Zr3Si5C4Ge4 (Pm)

Zr3Si5C4Ge4 was modelled from Sn3Si5C4Ge4 (Pm; itself made from SiC by substitution) by replacing Sn by Pb, then replacing Pb by Zr.

How was it computed?
The geometry is from PBEsol (VASP, 520 eV cutoff) under symmetry constraints. Values from the machine-learned potential PET-OMAD-S follow a separate relaxation.

Computing times, on virtual CPUs of a shared server
Method | k-points | One run
PBEsol (VASP) | 6×10×2 | 2.6 min on 6 CPUs
r2SCAN (VASP) | 6×10×2 | 5.2 min on 6 CPUs
PET-OMAD-S | n/a | under 1 s on 1 CPU
One run is the wall time to compute the 16-atom cell from scratch, at fixed geometry with those k-points, plus any analysis of its bands, orbitals and charges, which differs between methods.

An atom moved by 1.0 Å as the cell relaxed, so its bonds may not be those that it was built with. The density of states is a broadened average over interpolated bands, and can be 20% or more from the value at the Fermi level itself. The formation energy's elemental references include diamond-cubic C. The k-mesh alone can make changes of about 3% in the density of states, so its trend here is hardly resolved.

Where are the atoms?
The crystal is monoclinic (Pm). Its primitive cell in POSCAR format:
Zr3Si5C4Ge4
1.0
5.1054 0 -0.1356
0 3.1651 0
-0.6903 0 14.7362
C Si Ge Zr
4 5 4 3
Direct
0.307 0.5 0.799
0.3612 0 0.2418
0.7614 0 0.7454
0.8575 0.5 0.2313
0.043 0.5 0.8792
0.018 0 0.2005
0.889 0.5 0.3646
0.5958 0.5 0.7203
0.5033 0.5 0.2039
0.8084 0 0.5312
0.9968 0 0.0296
0.3115 0.5 0.5494
0.4317 0.5 0.0352
0.3917 0 0.3991
0.1464 0 0.6889
0.5774 0 0.8846

What is known of its stability?
At 0 K, PET-OMAD-S finds it unstable, with imaginary vibration in a supercell of 64 atoms (down to 71i cm⁻¹).

What does the calculation predict?
Method | Formation energy (eV/atom) | Volume per atom (Å³) | Bulk modulus (GPa) | Density of states within 0.4 eV of E_F (states/eV per atom)
PBEsol | −0.063 | 14.86 | n/a | 0.31
PET-OMAD-S | −0.082 | 14.81 | 121 | n/a

It has no band gap in PBEsol, and the states at the Fermi level are mainly Zr d and Ge p.